Relaxed structures: Ge3SSeTe

Films of Ge3SSeTe with (010) faces were cut to different thicknesses. Each has the bulk's composition, and bare surfaces. Indices refer to the conventional cell of the ordered crystal (Cm). The in-plane lattice was held at the bulk's, and all atoms relaxed.

The (010) surface of Ge3SSeTe (Cm), 4.0 Å film, relaxed in PBE (Quantum ESPRESSO):
12
Lattice="9.7984 -0.005 0 -0.325 7.4471 0 0 0 15.0092" pbc="T T F"
Te 1.392 6.382 6.413
Ge 6.165 6.164 6.613
Ge 3.209 1.283 6.733
Se 4.82 3.975 6.715
Ge 9.421 3.597 6.779
S 8.079 1.55 6.956
S 7.917 5.274 8.054
Ge 9.258 7.32 8.23
Se 4.982 0.251 8.294
Ge 3.047 5.006 8.276
Ge 6.327 2.44 8.397
Te 1.555 2.658 8.596

The (010) surface of Ge3SSeTe (Cm), 6.0 Å film, relaxed in PBE (Quantum ESPRESSO):
18
Lattice="9.7984 -0.005 0 -0.325 7.4471 0 0 0 17.0183" pbc="T T F"
Te 1.322 6.51 6.444
Ge 9.213 3.535 6.65
Se 4.739 4.172 6.57
Ge 3.217 1.107 6.673
S 8.005 1.673 6.732
Ge 6.247 5.956 6.748
Se 5.047 0.057 8.509
Ge 0.016 0.184 8.509
Te 1.567 2.625 8.509
Ge 6.502 2.586 8.509
S 7.973 4.863 8.509
Ge 3.194 5.185 8.509
Ge 3.217 1.107 10.345
S 8.005 1.673 10.286
Ge 6.247 5.956 10.27
Ge 9.213 3.535 10.368
Se 4.739 4.172 10.448
Te 1.322 6.51 10.574

The (010) surface of Ge3SSeTe (Cm), 8.0 Å film, relaxed in PBE (Quantum ESPRESSO) (doubtful):
24
Lattice="9.7984 -0.005 0 -0.325 7.4471 0 0 0 19.0275" pbc="T T F"
Te 1.404 6.387 6.293
Ge 3.217 1.242 6.634
Ge 9.279 3.6 6.623
Se 4.859 3.992 6.585
Ge 6.222 6.121 6.637
S 7.996 1.619 6.77
S 7.956 5.192 8.131
Ge 3.084 5.023 8.193
Ge 9.367 7.271 8.158
Se 4.935 0.267 8.268
Ge 6.366 2.499 8.288
Te 1.488 2.686 8.429
Te 1.325 6.41 10.598
Ge 6.203 6.222 10.739
Ge 3.247 1.299 10.835
Se 4.772 3.99 10.759
S 8.118 1.468 10.897
Ge 9.53 3.548 10.869
S 7.834 5.342 12.258
Se 5.022 0.268 12.442
Ge 6.385 2.398 12.391
Ge 3.054 4.965 12.394
Ge 9.116 7.324 12.404
Te 1.566 2.664 12.735
